Relaxed structures: MoSSe

In MoSSe, every Mo atom was replaced by Zr, Nb or W. Each began in the structure of MoSSe, and the atoms and the lattice relaxed within its symmetry.

MoSSe (P-3m1), relaxed in r2SCAN+rVV10 (VASP):
{"group": "P-3m1", "cell": {"a": 3.244, "c": 12.872}, "sites": [["Mo", "2c", 0, 0, 0.2628], ["S", "2d", "1/3", "2/3", 0.6191], ["Se", "2d", "1/3", "2/3", 0.8687]]}

MoSSe (P-3m1), relaxed in LDA (SIESTA):
{"group": "P-3m1", "cell": {"a": 3.206, "c": 12.479}, "sites": [["Mo", "2c", 0, 0, 0.2656], ["S", "2d", "1/3", "2/3", 0.6125], ["Se", "2d", "1/3", "2/3", 0.872]]}

ZrSSe (P-3m1), relaxed in PBE+D3(BJ) (VASP):
{"group": "P-3m1", "cell": {"a": 3.594, "c": 12.091}, "sites": [["S", "2d", "1/3", "2/3", 0.6137], ["Se", "2d", "1/3", "2/3", 0.8831], ["Zr", "2c", 0, 0, 0.2615]]}

NbSSe (P-3m1), relaxed in PBE+D3(BJ) (VASP):
{"group": "P-3m1", "cell": {"a": 3.364, "c": 11.897}, "sites": [["Nb", "2c", 0, 0, 0.2637], ["S", "2d", "1/3", "2/3", 0.6091], ["Se", "2d", "1/3", "2/3", 0.8811]]}

WSSe (P-3m1), relaxed in PBE+D3(BJ) (VASP):
{"group": "P-3m1", "cell": {"a": 3.223, "c": 12.58}, "sites": [["S", "2d", "1/3", "2/3", 0.615], ["Se", "2d", "1/3", "2/3", 0.8736], ["W", "2c", 0, 0, 0.2629]]}

WSSe (P-3m1), relaxed in r2SCAN+rVV10 (VASP):
{"group": "P-3m1", "cell": {"a": 3.241, "c": 12.977}, "sites": [["S", "2d", "1/3", "2/3", 0.6199], ["Se", "2d", "1/3", "2/3", 0.8686], ["W", "2c", 0, 0, 0.2624]]}

WSSe (P-3m1), relaxed in LDA (SIESTA):
{"group": "P-3m1", "cell": {"a": 3.207, "c": 12.507}, "sites": [["S", "2d", "1/3", "2/3", 0.6132], ["Se", "2d", "1/3", "2/3", 0.8733], ["W", "2c", 0, 0, 0.2647]]}

NbSSe (P-3m1), held on the lattice of MoSSe, relaxed in PBE+D3(BJ) (VASP):
{"group": "P-3m1", "cell": {"a": 3.219, "c": 12.456}, "sites": [["Nb", "2c", 0, 0, 0.2677], ["S", "2d", "1/3", "2/3", 0.6058], ["Se", "2d", "1/3", "2/3", 0.8756]]}
